Y3Mn2In3 (P-62m)

Y3Mn2In3 was derived from Y3Cu2In3 (P-62m) by replacing Cu by Mn.

How was it computed?
We optimised the atoms and lattice with plane-wave PBEsol in our DFT code, keeping the symmetry. We then ran r2SCAN (VASP) on the result. For comparison we relaxed it with the hybrid HSE06 (our DFT code) and the machine-learned potential SevenNet-l3i5.

Computing times, on virtual CPUs of a shared AMD EPYC server
Method | k-points | One run
PBEsol (our DFT code) | 5×5×9 | 55 s on 1 CPU
r2SCAN (VASP) | 5×5×9 | not given
HISS (our DFT code) | 4×4×7 | 80 s on 6 CPUs
HSE06 (our DFT code) | 4×4×7 | 69 s on 6 CPUs
SevenNet-l3i5 | n/a | under 1 s on 1 CPU
PBEsol+DMFT (w2dynamics) | 10×6×6 | not given
One run is the wall time to compute the 8-atom cell from scratch, at fixed geometry with those k-points, plus any analysis of its bands, orbitals and charges, which differs between methods. DMFT's k-points and times are for primitive cells, which can have fewer atoms, and one run covers its bands and all the iterations of its loop.

The formation energy's elemental references include antiferromagnetic fcc Mn. HSE06 tends to make a metal's bands too wide and its moments too large, so a GGA is often nearer to measurement. The density of states is a broadened average over interpolated bands, and can be 20% or more from the value at the Fermi level itself. Bulk Y3Mn2In3 was computed with parallel spins. At its relaxed geometry under PBEsol, the lower of two antiparallel starts ends within 15 meV per magnetic atom, so the true order is left open.

Where are the atoms?
{"space_group": "P-62m (No. 189)", "abc_angstrom": [7.318, 7.318, 3.925], "angles": [90, 90, 120], "sites": [["Mn", "2d", 0.3333, 0.6667, 0.5], ["Y", "3f", 0, 0.5945, 0], ["In", "3g", 0, 0.2463, 0.5]]}

What does the calculation predict?
Property | Method and value
Formation energy (eV/atom) | PBEsol gives −0.172, SevenNet-l3i5 gives −0.224
Spin moment per atom (μB) | PBEsol gives 0.75, HSE06 gives 1.11, r2SCAN gives 0.85
Volume per atom (Å³) | PBEsol gives 22.75, SevenNet-l3i5 gives 24.09
Bulk modulus (GPa) | SevenNet-l3i5 gives 55
Density of states at E_F (states/eV per atom) | PBEsol gives 1.11, HSE06 gives 0.52, r2SCAN gives 0.85

It has no band gap in PBEsol, and the states at the Fermi level are mainly Mn d and Y d. It has none in HISS or HSE06 either. Dynamical mean-field theory (PBEsol+DMFT in w2dynamics; U = 6 eV and J = 0.76 eV on Mn d) describes the paramagnet at 600 K. Such results depend on U and J. The paramagnet is a metal whose carriers scatter strongly off the large moments of Mn, so no mass enhancement is given. It has unscreened d moments of up to 3.2 μB.

What is known of its stability?
At 0 K, HSE06 finds no imaginary vibration at the zone centre.